Relaxed structures: CoGe

Films of CoGe with (100) faces were cut to different thicknesses. Each has the bulk's composition, and bare surfaces. The in-plane lattice was held at the bulk's, and all atoms relaxed.

The (100) surface of CoGe (Pnma), 5.4 Å film, spin-polarized, relaxed in r2SCAN:
8
Lattice="3.1408 0 0 0 6.0977 0 0 0 17.7823" pbc="T T F"
Ge 2.356 5.683 6.464
Co 2.356 2.001 7.449
Co 0.785 4.071 7.528
Ge 0.785 0.441 8.446
Ge 2.356 3.49 9.336
Co 2.356 1.022 10.255
Co 0.785 5.05 10.333
Ge 0.785 2.634 11.318

The (100) surface of CoGe (Pnma), 5.4 Å film, spin-polarized, relaxed in PBEsol:
8
Lattice="3.1321 0 0 0 6.0379 0 0 0 17.7823" pbc="T T F"
Ge 2.349 5.671 6.512
Co 2.349 1.878 7.527
Co 0.783 4.108 7.554
Ge 0.783 0.419 8.533
Ge 2.349 3.438 9.249
Co 2.349 1.089 10.228
Co 0.783 4.897 10.255
Ge 0.783 2.652 11.27

The (100) surface of CoGe (Pnma), 8.0 Å film, spin-polarized, relaxed in r2SCAN:
12
Lattice="3.1408 0 0 0 6.0977 0 0 0 20.4643" pbc="T T F"
Ge 2.356 5.726 6.451
Co 2.356 1.954 7.4
Co 0.785 4.092 7.443
Ge 0.785 0.445 8.483
Ge 2.356 3.461 9.211
Co 2.356 1.155 10.206
Co 0.785 4.942 10.258
Ge 0.785 2.637 11.253
Ge 2.356 5.653 11.981
Co 2.356 2.005 13.021
Co 0.785 4.144 13.064
Ge 0.785 0.372 14.013

The (100) surface of CoGe (Pnma), 8.0 Å film, spin-polarized, relaxed in PBEsol:
12
Lattice="3.1321 0 0 0 6.0379 0 0 0 20.4643" pbc="T T F"
Ge 2.349 5.66 6.515
Co 2.349 1.838 7.497
Co 0.783 4.108 7.521
Ge 0.783 0.434 8.546
Ge 2.349 3.425 9.186
Co 2.349 1.168 10.228
Co 0.783 4.87 10.237
Ge 0.783 2.613 11.278
Ge 2.349 5.604 11.918
Co 2.349 1.93 12.943
Co 0.783 4.2 12.967
Ge 0.783 0.378 13.949

The (100) surface of CoGe (Pnma), 10.7 Å film, spin-polarized, relaxed in r2SCAN:
16
Lattice="3.1408 0 0 0 6.0977 0 0 0 23.1463" pbc="T T F"
Ge 2.356 5.734 6.388
Co 2.356 1.954 7.349
Co 0.785 4.082 7.383
Ge 0.785 0.438 8.443
Ge 2.356 3.457 9.159
Co 2.356 1.165 10.17
Co 0.785 4.929 10.222
Ge 0.785 2.632 11.236
Ge 2.356 5.681 11.91
Co 2.356 1.88 12.925
Co 0.785 4.214 12.977
Ge 0.785 0.408 13.987
Ge 2.356 3.487 14.703
Co 2.356 1.033 15.764
Co 0.785 5.003 15.797
Ge 0.785 2.685 16.758

The (100) surface of CoGe (Pnma), 10.7 Å film, spin-polarized, relaxed in PBEsol:
16
Lattice="3.1321 0 0 0 6.0379 0 0 0 23.1463" pbc="T T F"
Ge 2.349 5.669 6.525
Co 2.349 1.83 7.507
Co 0.783 4.121 7.524
Ge 0.783 0.434 8.555
Ge 2.349 3.433 9.182
Co 2.349 1.191 10.202
Co 0.783 4.865 10.23
Ge 0.783 2.609 11.27
Ge 2.349 5.628 11.876
Co 2.349 1.846 12.917
Co 0.783 4.21 12.944
Ge 0.783 0.414 13.964
Ge 2.349 3.453 14.591
Co 2.349 1.102 15.623
Co 0.783 4.849 15.639
Ge 0.783 2.65 16.621

The (100) surface of CoGe (Pnma), 13.4 Å film, spin-polarized, relaxed in r2SCAN:
20
Lattice="3.1408 0 0 0 6.0977 0 0 0 25.8282" pbc="T T F"
Ge 2.356 5.749 6.374
Co 2.356 1.962 7.33
Co 0.785 4.1 7.363
Ge 0.785 0.455 8.432
Ge 2.356 3.471 9.136
Co 2.356 1.19 10.151
Co 0.785 4.942 10.192
Ge 0.785 2.648 11.224
Ge 2.356 5.694 11.864
Co 2.356 1.85 12.89
Co 0.785 4.248 12.939
Ge 0.785 0.403 13.964
Ge 2.356 3.45 14.604
Co 2.356 1.156 15.637
Co 0.785 4.908 15.677
Ge 0.785 2.627 16.692
Ge 2.356 5.643 17.397
Co 2.356 1.998 18.466
Co 0.785 4.136 18.498
Ge 0.785 0.348 19.454

The (100) surface of CoGe (Pnma), 13.4 Å film, spin-polarized, relaxed in PBEsol:
20
Lattice="3.1321 0 0 0 6.0379 0 0 0 25.8282" pbc="T T F"
Ge 2.349 5.657 6.526
Co 2.349 1.816 7.509
Co 0.783 4.108 7.52
Ge 0.783 0.421 8.557
Ge 2.349 3.426 9.176
Co 2.349 1.189 10.199
Co 0.783 4.853 10.23
Ge 0.783 2.604 11.27
Ge 2.349 5.624 11.87
Co 2.349 1.826 12.893
Co 0.783 4.212 12.936
Ge 0.783 0.414 13.958
Ge 2.349 3.434 14.559
Co 2.349 1.185 15.598
Co 0.783 4.849 15.629
Ge 0.783 2.612 16.652
Ge 2.349 5.617 17.271
Co 2.349 1.929 18.308
Co 0.783 4.222 18.32
Ge 0.783 0.38 19.302

The (100) surface of CoGe (Pnma), 13.4 Å film, spin-polarized, relaxed in r2SCAN+rVV10:
20
Lattice="3.1163 0 0 0 6.0836 0 0 0 25.8282" pbc="T T F"
Ge 2.337 5.739 6.375
Co 2.337 1.961 7.331
Co 0.779 4.09 7.366
Ge 0.779 0.45 8.437
Ge 2.337 3.46 9.139
Co 2.337 1.185 10.153
Co 0.779 4.932 10.194
Ge 0.779 2.645 11.225
Ge 2.337 5.684 11.866
Co 2.337 1.848 12.889
Co 0.779 4.236 12.939
Ge 0.779 0.399 13.963
Ge 2.337 3.438 14.603
Co 2.337 1.152 15.634
Co 0.779 4.899 15.675
Ge 0.779 2.624 16.689
Ge 2.337 5.633 17.391
Co 2.337 1.993 18.462
Co 0.779 4.123 18.497
Ge 0.779 0.345 19.453
